Relaxed structures: YScAl2N4

Hydrostatic pressure was applied to YScAl2N4. The atoms and the lattice relaxed at each pressure.

YScAl2N4 (Cmmm), unstable to distortion according to a learned potential, relaxed in PBE (VASP):
{"group": "Cmmm", "cell": {"a": 6.33, "b": 8.935, "c": 3.162}, "sites": [["Al", "4f", 0.25, 0.25, 0.5], ["N", "4h", 0.2384, 0.5, 0.5], ["N", "4i", 0, 0.2558, 0], ["Sc", "2b", 0, 0.5, 0], ["Y", "2a", 0, 0, 0]]}

YScAl2N4 (Cmmm), at 4 GPa, relaxed in PBE (VASP):
{"group": "Cmmm", "cell": {"a": 6.288, "b": 8.877, "c": 3.141}, "sites": [["Al", "4f", 0.25, 0.25, 0.5], ["N", "4h", 0.2382, 0.5, 0.5], ["N", "4i", 0, 0.2558, 0], ["Sc", "2b", 0, 0.5, 0], ["Y", "2a", 0, 0, 0]]}

YScAl2N4 (Cmmm), at 8 GPa, relaxed in PBE (VASP):
{"group": "Cmmm", "cell": {"a": 6.249, "b": 8.823, "c": 3.121}, "sites": [["Al", "4f", 0.25, 0.25, 0.5], ["N", "4h", 0.2381, 0.5, 0.5], ["N", "4i", 0, 0.2558, 0], ["Sc", "2b", 0, 0.5, 0], ["Y", "2a", 0, 0, 0]]}

YScAl2N4 (Cmmm), at 12 GPa, relaxed in PBE (VASP):
{"group": "Cmmm", "cell": {"a": 6.214, "b": 8.774, "c": 3.103}, "sites": [["Al", "4f", 0.25, 0.25, 0.5], ["N", "4h", 0.238, 0.5, 0.5], ["N", "4i", 0, 0.2558, 0], ["Sc", "2b", 0, 0.5, 0], ["Y", "2a", 0, 0, 0]]}

YScAl2N4 (Cmmm), at 16 GPa, relaxed in PBE (VASP):
{"group": "Cmmm", "cell": {"a": 6.181, "b": 8.727, "c": 3.086}, "sites": [["Al", "4f", 0.25, 0.25, 0.5], ["N", "4h", 0.2378, 0.5, 0.5], ["N", "4i", 0, 0.2558, 0], ["Sc", "2b", 0, 0.5, 0], ["Y", "2a", 0, 0, 0]]}
